Crystal record: W3RuN4 (P-3m1)

This crystal was modelled from Mo3RuN4 (P-3m1; itself made from MoN by substitution) by replacing Mo by W.

Structure relaxed by PBEsol in a DFT program. Relaxed separately: the hybrid HSE06, the machine-learned potential PET-MAD-S 1.6 and r2SCAN.

Computing times, on virtual CPUs of a shared Intel Xeon server
Method | k-points | One run
PBEsol | 15×15×3 | 47 s on 1 CPU
r2SCAN | 15×15×3 | 64 s on 1 CPU
HSE06 | 12×12×3 | 59 s on 4 CPUs
PET-MAD-S 1.6 | n/a | under 1 s on 1 CPU
One run is the wall time to compute the 8-atom cell from scratch, at fixed geometry with those k-points, plus any analysis of its bands, orbitals and charges, which differs between methods.

A machine-learned potential finds that this structure, once disturbed, distorts and gains at least 78 meV per atom. PBEsol: This metal's shear constants change too much with the k-mesh or smearing to give. HSE06 tends to make a metal's bands too wide and its moments too large, so a GGA is often nearer to measurement. The density of states is a broadened average over interpolated bands, and can be 20% or more from the value at the Fermi level itself.

Property | PBEsol | HSE06 | PET-MAD-S 1.6 | r2SCAN
Formation energy (eV/atom) | −0.215 | −0.024 | −0.123 | −0.122
Volume per atom (Å³) | 9.93 | 9.95 | 10.08 | 10.08
Density of states at E_F (states/eV per atom) | 0.54 | 0.37 | n/a | 0.54
Highest phonon at Γ (cm⁻¹) | 626 | n/a | 559 | n/a

It has no band gap in PBEsol, and the states at the Fermi level are mainly Ru d and W d. It has none in HSE06 either.

At 0 K, PBEsol finds it unstable against strain.

Trigonal, P-3m1 (No. 164), with a = 2.840 Å, c = 11.374 Å
N 2d (1/3, 2/3, 0.3691), 2d (1/3, 2/3, 0.1335)
W 2c (0, 0, 0.2476), 1b (0, 0, 1/2)
Ru 1a (0, 0, 0)